Trigonal NiZrF6 from first principles

NiZrF6 was derived from PdZrF6 (R-3) by replacing Pd by Ni.

We optimised the atoms and lattice with plane-wave PBEsol in our DFT code, keeping the symmetry. We then ran the hybrid HSE06 (VASP) and PBEsol+U+SOC (VASP; U = 6.2 eV on Ni d) on the result.

Computing times, on virtual CPUs of a shared AMD EPYC server
Method | k-points | One run
PBEsol (our DFT code) | 8×8×8 | 67 s on 1 CPU
PBEsol+U+SOC (VASP) | 8×8×8 | not given
r2SCAN (our DFT code) | 8×8×8 | 67 s on 1 CPU
HSE06 (VASP) | 5×5×5 | not given
PBEsol+DMFT (w2dynamics) | 8×8×8 | not given
One run is the wall time to compute the 8-atom cell from scratch, at fixed geometry with those k-points, plus any analysis of its bands, orbitals and charges, which differs between methods. DMFT's k-points and times are for primitive cells, which can have fewer atoms, and one run covers its bands and all the iterations of its loop.

Bulk NiZrF6 was computed with parallel spins. At its relaxed geometry under PBEsol, the lower of two antiparallel starts ends within 15 meV per magnetic atom, so the true order is left open.

data_NiZrF6
_symmetry_space_group_name_H-M 'R-3'
_symmetry_Int_Tables_number 148
_cell_length_a 5.569
_cell_length_b 5.569
_cell_length_c 13.807
_cell_angle_alpha 90
_cell_angle_beta 90
_cell_angle_gamma 120
loop_
_atom_site_label
_atom_site_fract_x
_atom_site_fract_y
_atom_site_fract_z
F1 0.2115 0.331 0.0828
Zr1 0 0 0.5
Ni1 0 0 0

Method | Band gap (eV) | Formation energy (eV/atom) | Spin moment per atom (μB) | Volume per atom (Å³)
PBEsol | 1.46 | −2.941 | 0.25 | 15.45
HSE06 | 6.37 | n/a | 0.25 | n/a
PBEsol+U+SOC | 5.70 | n/a | 0.25 | n/a

In PBEsol the valence edge is mainly Ni d; the conduction edge is mainly Ni d. The machine-learned potential SevenNet-0 disagrees on the volume per atom, giving 16.73 Å³. Local-orbital PBEsol in the program SIESTA has no result, as its relaxation didn't settle in 14 steps. The hybrid HISS in our DFT code has no result, as its electronic state failed the program's own checks. Dynamical mean-field theory (PBEsol+DMFT in w2dynamics; U = 8.9 eV and J = 0.93 eV on Ni d; a static U of 12 eV on F p) describes the paramagnet at 600 K. Such results depend on U and J, and a gap is typically 0.6 eV off. The paramagnet is an insulator, whose states are 89% Ni d just below the gap and 0% just above. It has a gap of about 6.3 eV and unscreened d moments of up to 1.9 μB.

At 0 K, PBEsol finds no imaginary vibration at the zone centre, though r2SCAN in our DFT code finds a vibration that is very soft or unstable.